Relaxed structures: AuCu

In AuCu, one Au atom in 16 was replaced by Y, Er or Lu. All runs used one cell of 32 atoms, in which the atoms and the lattice relaxed.

Y substituting for Au in AuCu (P4/mmm), 1 in 16, relaxed in PBEsol:
{"group": "I4/mmm", "cell": {"a": 8.192, "c": 13.81}, "sites": [["Au", "2a", 0, 0, 0], ["Au", "4c", 0, 0.5, 0], ["Au", "4d", 0, 0.5, 0.25], ["Au", "4e", 0, 0, 0.2604], ["Au", "8f", 0.25, 0.25, 0.25], ["Au", "8h", 0.2491, 0.2491, 0], ["Cu", "16n", 0, 0.2446, 0.1263], ["Cu", "16n", 0, 0.264, 0.3726], ["Y", "2b", 0, 0, 0.5]]}

Y substituting for Au in AuCu (P4/mmm), 1 in 16, relaxed in r2SCAN:
{"group": "I4/mmm", "cell": {"a": 8.298, "c": 13.773}, "sites": [["Au", "2a", 0, 0, 0], ["Au", "4c", 0, 0.5, 0], ["Au", "4d", 0, 0.5, 0.25], ["Au", "4e", 0, 0, 0.2622], ["Au", "8f", 0.25, 0.25, 0.25], ["Au", "8h", 0.2496, 0.2496, 0], ["Cu", "16n", 0, 0.2439, 0.1265], ["Cu", "16n", 0, 0.2652, 0.3723], ["Y", "2b", 0, 0, 0.5]]}

Er substituting for Au in AuCu (P4/mmm), 1 in 16, spin-polarized, relaxed in PBEsol:
{"group": "I4/mmm", "cell": {"a": 8.169, "c": 13.875}, "sites": [["Au", "2a", 0, 0, 0], ["Au", "4c", 0, 0.5, 0], ["Au", "4d", 0, 0.5, 0.25], ["Au", "4e", 0, 0, 0.2598], ["Au", "8f", 0.25, 0.25, 0.25], ["Au", "8h", 0.2492, 0.2492, 0], ["Cu", "16n", 0, 0.2449, 0.1261], ["Cu", "16n", 0, 0.2637, 0.3727], ["Er", "2b", 0, 0, 0.5]]}

Lu substituting for Au in AuCu (P4/mmm), 1 in 16, relaxed in PBEsol (doubtful):
{"group": "I4/mmm", "cell": {"a": 8.165, "c": 13.831}, "sites": [["Au", "2a", 0, 0, 0], ["Au", "4c", 0, 0.5, 0], ["Au", "4d", 0, 0.5, 0.25], ["Au", "4e", 0, 0, 0.2594], ["Au", "8f", 0.25, 0.25, 0.25], ["Au", "8h", 0.2493, 0.2493, 0.5], ["Cu", "16n", 0, 0.245, 0.1258], ["Cu", "16n", 0, 0.2614, 0.3731], ["Lu", "2b", 0, 0, 0.5]]}

Lu substituting for Au in AuCu (P4/mmm), 1 in 16, relaxed in r2SCAN:
{"group": "I4/mmm", "cell": {"a": 8.271, "c": 13.782}, "sites": [["Au", "2a", 0, 0, 0], ["Au", "4c", 0, 0.5, 0], ["Au", "4d", 0, 0.5, 0.25], ["Au", "4e", 0, 0, 0.2613], ["Au", "8f", 0.25, 0.25, 0.25], ["Au", "8h", 0.2485, 0.2485, 0.5], ["Cu", "16n", 0, 0.2443, 0.126], ["Cu", "16n", 0, 0.2623, 0.3729], ["Lu", "2b", 0, 0, 0.5]]}

Lu substituting for Au in AuCu (P4/mmm), 1 in 16, relaxed in HSE06:
{"group": "I4/mmm", "cell": {"a": 8.101, "c": 14.686}, "sites": [["Au", "2a", 0, 0, 0], ["Au", "4c", 0, 0.5, 0], ["Au", "4d", 0, 0.5, 0.25], ["Au", "4e", 0, 0, 0.2595], ["Au", "8f", 0.25, 0.25, 0.25], ["Au", "8h", 0.2499, 0.2499, 0.5], ["Cu", "16n", 0, 0.2441, 0.1258], ["Cu", "16n", 0, 0.2629, 0.3729], ["Lu", "2b", 0, 0, 0.5]]}
